Relaxed structures from a DFT study of W on In's site in InN (P63mc)

They can include metastable forms and reference structures, such as a clean host or a free molecule. Learned potentials proposed many of the starting structures, and made any amorphous part.

A periodic cell (In35N36W, charge +3), relaxed in r2SCAN:
72
Lattice="10.6423 0 0 5.3212 9.2165 0 0 0 11.4437" pbc="T T T"
In 3.595 2.094 0.005
In 7.066 2.093 0.002
In 8.82 5.143 0.005
In 12.48 5.137 0.004
In 7.091 8.137 0.006
In 14.213 8.142 0.002
In 10.653 8.198 0.014
N 10.644 2.047 1.881
N 3.547 2.05 2.147
N 7.101 2.052 2.144
N 8.869 5.117 2.145
N 12.42 5.114 2.144
N 7.095 8.192 2.146
N 14.198 8.191 2.144
N 5.323 5.119 2.157
N 10.646 8.193 2.17
In 1.832 0.991 2.854
In 5.324 1.02 2.864
In 8.81 0.989 2.855
In 3.556 4.099 2.868
In 7.09 4.101 2.868
In 10.643 4.161 2.855
In 5.324 7.159 2.867
In 8.877 7.171 2.865
In 12.414 7.169 2.864
N 1.771 1.032 4.995
N 5.329 1.033 5.026
N 8.886 1.032 4.995
N 3.551 4.097 5.029
N 7.108 4.099 5.029
N 10.65 4.087 4.997
N 5.331 7.176 5.027
N 8.874 7.17 5.028
N 12.429 7.169 5.026
In 3.556 2.053 5.71
In 7.103 2.054 5.71
In 10.649 2.05 5.697
In 5.329 5.124 5.702
In 8.876 5.125 5.712
In 12.425 5.124 5.71
In 7.103 8.194 5.711
In 10.652 8.198 5.704
In 14.2 8.193 5.71
N 3.54 2.038 7.901
N 7.106 2.039 7.901
N 10.643 2.042 7.876
N 5.323 5.115 7.872
N 8.881 5.112 7.905
N 12.408 5.112 7.901
N 7.098 8.199 7.903
N 10.646 8.19 7.874
N 14.192 8.198 7.9
In 1.768 1.025 8.515
In 8.877 1.023 8.517
In 10.646 4.081 8.514
In 5.324 1.01 8.553
In 3.558 4.098 8.55
In 7.088 4.098 8.551
In 5.323 7.154 8.551
In 8.882 7.172 8.552
In 12.408 7.171 8.553
N 5.329 1.023 10.736
N 3.555 4.098 10.722
N 7.106 4.1 10.722
N 5.331 7.172 10.724
N 8.886 7.177 10.733
N 12.42 7.173 10.735
N 9.077 1.147 10.829
N 1.573 1.16 10.83
N 10.659 3.85 10.827
W 10.647 2.049 11.437
In 5.33 5.123 11.437

A periodic cell (In69N70W, charge +3), relaxed in r2SCAN:
140
Lattice="10.6423 6.1444 -5.7219 3.5474 12.2887 5.7219 12.4161 -3.0722 5.7219" pbc="T T T"
N 10.643 8.194 -3.856
N 8.881 5.13 -3.587
N 12.411 5.128 -3.584
In 7.092 4.092 -2.885
In 10.645 4.084 -2.867
In 8.819 7.141 -2.875
In 12.467 7.141 -2.878
N 7.099 4.099 -0.721
N 10.646 4.096 -0.707
N 14.198 4.099 -0.709
N 17.772 4.096 -0.714
N 8.886 7.177 -0.739
N 12.401 7.178 -0.742
N 15.96 7.168 -0.718
N 10.646 10.221 -0.74
N 14.193 10.241 -0.712
N 12.416 13.308 -0.717
N 1.554 1.151 -0.632
In 10.635 2.047 -0.02
In 14.19 2.05 -0.023
In 3.58 2.086 -0.01
In 7.083 2.051 -0.029
In 5.335 5.127 -0.025
In 8.872 5.12 -0.021
In 12.419 5.122 -0.023
In 15.972 5.124 -0.024
In 19.48 5.16 -0.009
In 7.096 8.195 -0.021
In 10.644 8.193 0.002
In 14.189 8.196 -0.018
In 17.721 8.203 -0.02
In 8.873 11.266 -0.023
In 12.421 11.262 -0.017
In 15.969 11.267 -0.014
In 14.192 14.317 -0.02
N 3.536 2.051 2.134
N 7.085 2.052 2.139
N 17.744 2.051 2.145
N 1.771 5.107 2.134
N 5.317 5.117 2.139
N 8.869 5.122 2.143
N 12.416 5.128 2.142
N 15.966 5.119 2.146
N 19.524 5.125 2.137
N 7.097 8.191 2.144
N 14.185 8.189 2.147
N 17.738 8.187 2.148
N 21.287 8.183 2.139
N 8.876 11.261 2.143
N 12.412 11.263 2.147
N 19.512 11.259 2.149
N 10.645 14.341 2.147
N 14.187 14.341 2.148
N 17.733 14.341 2.149
N 5.321 -1.023 2.153
N 10.647 2.045 2.172
N 14.182 2.044 2.17
N 10.641 8.191 2.156
N 15.962 11.264 2.158
In 5.328 1.02 2.84
In 8.854 1.033 2.823
In 12.415 1.016 2.774
In 15.973 1.03 2.822
In 7.094 4.101 2.836
In 10.644 4.108 2.83
In 14.186 4.107 2.828
In 17.73 4.095 2.838
In 5.325 7.165 2.836
In 8.868 7.167 2.846
In 12.416 7.172 2.85
In 15.959 7.169 2.841
In 23.059 7.227 2.846
In 7.106 10.236 2.829
In 10.646 10.239 2.849
In 14.186 10.238 2.839
In 17.737 10.238 2.84
In 21.283 10.252 2.845
In 8.877 13.304 2.828
In 12.416 13.309 2.841
In 15.962 13.314 2.84
In 19.504 13.308 2.841
In 17.748 16.377 2.844
In 3.559 4.102 2.854
In 19.499 7.177 2.856
N 8.871 1.024 4.995
N 15.961 1.021 4.992
N 7.099 4.095 5.005
N 10.659 4.07 5.004
N 14.17 4.065 5.002
N 17.742 4.095 5.001
N 5.324 7.17 5.005
N 8.868 7.166 5.014
N 12.415 7.162 5.021
N 15.958 7.156 5.017
N 19.514 7.169 5.015
N 3.55 10.24 4.994
N 10.638 10.24 5.021
N 14.184 10.235 5.018
N 17.742 10.233 5.018
N 21.294 10.245 5.013
N 7.082 10.265 5.004
N 8.834 13.308 5.002
N 12.405 13.312 5.019
N 15.961 13.319 5.019
N 19.515 13.313 5.02
N 23.078 13.34 5.008
N 10.859 -1.924 5.089
N 12.417 0.769 5.087
W 12.415 -1.026 5.699
In 10.59 2.062 5.715
In 14.239 2.056 5.712
In 8.868 5.118 5.701
In 12.414 5.121 5.708
In 15.96 5.107 5.692
In 7.093 8.191 5.7
In 10.639 8.189 5.707
In 14.187 8.188 5.7
In 17.732 8.185 5.7
In 5.308 11.21 5.714
In 8.869 11.261 5.707
In 12.412 11.263 5.701
In 15.963 11.263 5.663
In 19.513 11.263 5.699
In 23.067 11.269 5.699
In 21.286 14.337 5.699
In 24.853 14.288 5.711
N 12.418 5.118 7.875
N 15.962 5.108 7.861
N 10.637 8.189 7.878
N 14.191 8.199 7.894
N 17.736 8.197 7.893
N 12.424 11.262 7.895
N 15.964 11.265 7.861
N 19.503 11.26 7.892
In 15.964 7.15 8.544
In 14.198 10.244 8.496
In 17.73 10.242 8.495
In 14.19 4.102 8.563
In 12.407 7.168 8.556
In 10.639 10.232 8.555

A periodic cell (In35N36W, charge +3), relaxed in HSE06:
72
Lattice="10.6423 0 0 5.3212 9.2165 0 0 0 11.4437" pbc="T T T"
In 3.59 2.092 0.006
In 7.069 2.091 0.007
In 8.823 5.138 0.008
In 12.478 5.134 0.007
In 7.089 8.142 0.006
In 14.214 8.144 0.006
In 10.652 8.197 0.012
N 10.645 2.048 1.858
N 3.548 2.05 2.147
N 7.101 2.052 2.149
N 8.869 5.117 2.147
N 12.42 5.114 2.147
N 7.095 8.191 2.145
N 14.198 8.191 2.147
N 5.323 5.118 2.155
N 10.646 8.191 2.168
In 1.833 0.989 2.847
In 10.643 4.161 2.849
In 5.323 1.017 2.866
In 8.812 0.989 2.852
In 3.557 4.099 2.872
In 7.09 4.101 2.874
In 5.325 7.158 2.871
In 8.878 7.172 2.867
In 12.414 7.17 2.866
N 1.773 1.03 4.989
N 5.33 1.032 5.027
N 8.883 1.031 4.992
N 3.552 4.098 5.03
N 7.107 4.098 5.032
N 10.649 4.091 4.991
N 5.33 7.175 5.029
N 8.875 7.17 5.028
N 12.429 7.17 5.027
In 3.557 2.054 5.709
In 7.101 2.055 5.713
In 10.65 2.051 5.68
In 5.329 5.124 5.708
In 8.874 5.125 5.713
In 12.427 5.124 5.711
In 7.102 8.193 5.71
In 10.652 8.197 5.709
In 14.2 8.192 5.711
N 3.539 2.038 7.9
N 7.107 2.04 7.904
N 10.644 2.044 7.86
N 5.323 5.117 7.878
N 8.883 5.112 7.905
N 12.407 5.112 7.901
N 7.099 8.202 7.901
N 10.645 8.19 7.879
N 14.192 8.2 7.901
In 1.765 1.029 8.505
In 8.882 1.026 8.508
In 10.646 4.079 8.506
In 5.323 1.012 8.556
In 3.555 4.097 8.551
In 7.091 4.098 8.553
In 5.325 7.159 8.552
In 8.88 7.172 8.556
In 12.41 7.171 8.555
N 5.33 1.027 10.742
N 3.553 4.097 10.726
N 7.107 4.098 10.728
N 5.331 7.174 10.728
N 8.881 7.173 10.739
N 12.424 7.171 10.741
N 1.557 1.168 10.829
N 9.088 1.152 10.829
N 10.66 3.834 10.828
W 10.643 2.048 11.431
In 5.329 5.123 11.435

A periodic cell (In35N36W, charge +2, net moment 1 μB), relaxed in HSE06:
72
Lattice="10.6423 0 0 5.3212 9.2165 0 0 0 11.4437" pbc="T T T"
In 3.593 2.092 0.007
In 7.066 2.092 0.004
In 8.818 5.14 0.005
In 12.479 5.135 0.006
In 7.09 8.136 0.006
In 14.212 8.141 0.006
In 10.649 8.197 0.015
N 10.645 2.047 1.864
N 3.55 2.052 2.148
N 7.101 2.053 2.145
N 8.869 5.117 2.144
N 12.421 5.115 2.147
N 7.095 8.189 2.145
N 14.198 8.191 2.146
N 5.324 5.12 2.159
N 10.647 8.194 2.172
In 1.837 0.987 2.847
In 10.644 4.164 2.85
In 5.325 1.02 2.866
In 8.808 0.987 2.852
In 3.557 4.1 2.872
In 7.091 4.1 2.871
In 5.324 7.159 2.87
In 8.878 7.17 2.866
In 12.414 7.17 2.866
N 1.772 1.03 4.988
N 5.328 1.031 5.028
N 8.884 1.03 4.991
N 3.55 4.097 5.031
N 7.106 4.098 5.032
N 10.649 4.087 4.991
N 5.328 7.175 5.03
N 8.873 7.169 5.028
N 12.428 7.168 5.027
In 10.649 2.049 5.687
In 3.555 2.053 5.709
In 7.102 2.054 5.71
In 5.328 5.123 5.706
In 8.875 5.124 5.711
In 12.425 5.123 5.711
In 7.102 8.193 5.71
In 10.651 8.196 5.706
In 14.199 8.192 5.712
N 3.541 2.041 7.9
N 7.108 2.041 7.901
N 10.647 2.045 7.867
N 5.324 5.118 7.876
N 8.883 5.114 7.902
N 12.408 5.113 7.901
N 7.099 8.203 7.902
N 10.647 8.192 7.876
N 14.193 8.203 7.903
In 1.769 1.028 8.509
In 8.88 1.028 8.51
In 10.646 4.082 8.51
In 5.324 1.012 8.556
In 3.557 4.099 8.553
In 7.091 4.099 8.553
In 5.324 7.157 8.553
In 8.883 7.173 8.555
In 12.409 7.172 8.555
N 5.328 1.024 10.74
N 3.552 4.098 10.726
N 7.104 4.099 10.725
N 5.329 7.174 10.727
N 8.883 7.174 10.735
N 12.419 7.172 10.739
N 1.562 1.164 10.828
N 9.09 1.151 10.828
N 10.658 3.834 10.83
W 10.649 2.046 11.434
In 5.329 5.123 11.439

A periodic cell (In35N36W, charge +3), relaxed in DD-RSH-CAM:
72
Lattice="10.6423 0 0 5.3212 9.2165 0 0 0 11.4437" pbc="T T T"
In 3.587 2.092 0.006
In 7.072 2.091 0.008
In 8.825 5.136 0.008
In 12.476 5.132 0.007
In 7.088 8.144 0.006
In 14.216 8.147 0.006
In 10.652 8.197 0.013
N 10.645 2.048 1.852
N 3.548 2.05 2.147
N 7.1 2.052 2.15
N 8.868 5.117 2.148
N 12.421 5.114 2.148
N 7.095 8.19 2.146
N 14.198 8.19 2.148
N 5.323 5.118 2.156
N 10.646 8.191 2.169
In 1.831 0.99 2.843
In 8.813 0.99 2.848
In 10.643 4.159 2.846
In 5.323 1.017 2.866
In 3.556 4.099 2.872
In 7.09 4.101 2.873
In 5.325 7.158 2.87
In 8.877 7.171 2.867
In 12.414 7.169 2.865
N 1.774 1.031 4.987
N 5.33 1.032 5.027
N 8.883 1.031 4.99
N 3.553 4.098 5.031
N 7.107 4.098 5.033
N 10.649 4.092 4.99
N 5.331 7.175 5.029
N 8.875 7.171 5.029
N 12.429 7.17 5.027
In 3.556 2.054 5.709
In 7.101 2.055 5.713
In 10.65 2.051 5.678
In 5.329 5.124 5.709
In 8.874 5.125 5.713
In 12.427 5.124 5.71
In 7.102 8.193 5.709
In 10.652 8.197 5.709
In 14.2 8.192 5.71
N 3.539 2.038 7.9
N 7.107 2.039 7.905
N 10.643 2.043 7.857
N 5.323 5.117 7.879
N 8.883 5.112 7.905
N 12.407 5.112 7.901
N 7.099 8.202 7.901
N 10.645 8.19 7.881
N 14.192 8.2 7.901
In 1.763 1.029 8.506
In 8.883 1.027 8.509
In 10.646 4.076 8.507
In 5.323 1.012 8.557
In 3.555 4.096 8.552
In 7.092 4.098 8.554
In 5.325 7.159 8.553
In 8.88 7.171 8.557
In 12.41 7.171 8.556
N 5.33 1.027 10.743
N 3.553 4.097 10.727
N 7.107 4.099 10.729
N 5.331 7.174 10.728
N 8.881 7.173 10.74
N 12.424 7.171 10.742
N 1.553 1.171 10.83
N 9.094 1.155 10.83
N 10.661 3.829 10.828
W 10.644 2.049 11.43
In 5.329 5.123 11.435

A periodic cell (In35N36W, charge +2, net moment 1 μB), relaxed in DD-RSH-CAM:
72
Lattice="10.6423 0 0 5.3212 9.2165 0 0 0 11.4437" pbc="T T T"
In 3.591 2.093 0.007
In 7.068 2.093 0.004
In 8.818 5.138 0.006
In 12.478 5.133 0.006
In 7.088 8.138 0.006
In 14.214 8.143 0.006
In 10.649 8.197 0.015
N 10.645 2.046 1.858
N 3.55 2.052 2.148
N 7.1 2.054 2.145
N 8.868 5.117 2.145
N 12.421 5.116 2.147
N 7.095 8.188 2.146
N 14.198 8.19 2.147
N 5.324 5.119 2.159
N 10.647 8.193 2.172
In 1.836 0.987 2.844
In 8.809 0.988 2.848
In 10.643 4.163 2.847
In 5.325 1.02 2.866
In 3.557 4.1 2.872
In 7.091 4.1 2.871
In 5.324 7.159 2.87
In 8.878 7.17 2.866
In 12.414 7.17 2.866
N 1.772 1.03 4.987
N 5.328 1.031 5.028
N 8.884 1.03 4.99
N 3.55 4.097 5.032
N 7.106 4.098 5.032
N 10.649 4.088 4.989
N 5.329 7.175 5.03
N 8.874 7.17 5.029
N 12.428 7.169 5.028
In 10.649 2.049 5.684
In 3.555 2.053 5.708
In 7.102 2.054 5.71
In 5.328 5.123 5.707
In 8.876 5.124 5.711
In 12.424 5.123 5.71
In 7.102 8.193 5.71
In 10.651 8.197 5.707
In 14.199 8.193 5.711
N 3.541 2.041 7.9
N 7.108 2.041 7.901
N 10.646 2.045 7.864
N 5.324 5.118 7.877
N 8.883 5.114 7.903
N 12.408 5.113 7.902
N 7.099 8.202 7.902
N 10.647 8.192 7.878
N 14.193 8.203 7.903
In 1.767 1.028 8.509
In 8.882 1.029 8.51
In 10.645 4.08 8.51
In 5.324 1.012 8.556
In 3.557 4.099 8.553
In 7.091 4.099 8.553
In 5.324 7.158 8.554
In 8.882 7.173 8.556
In 12.41 7.171 8.556
N 5.328 1.024 10.741
N 3.553 4.098 10.726
N 7.103 4.1 10.726
N 5.329 7.173 10.727
N 8.883 7.174 10.737
N 12.419 7.172 10.741
N 1.557 1.167 10.829
N 9.095 1.155 10.829
N 10.658 3.829 10.831
W 10.65 2.046 11.434
In 5.329 5.123 11.439
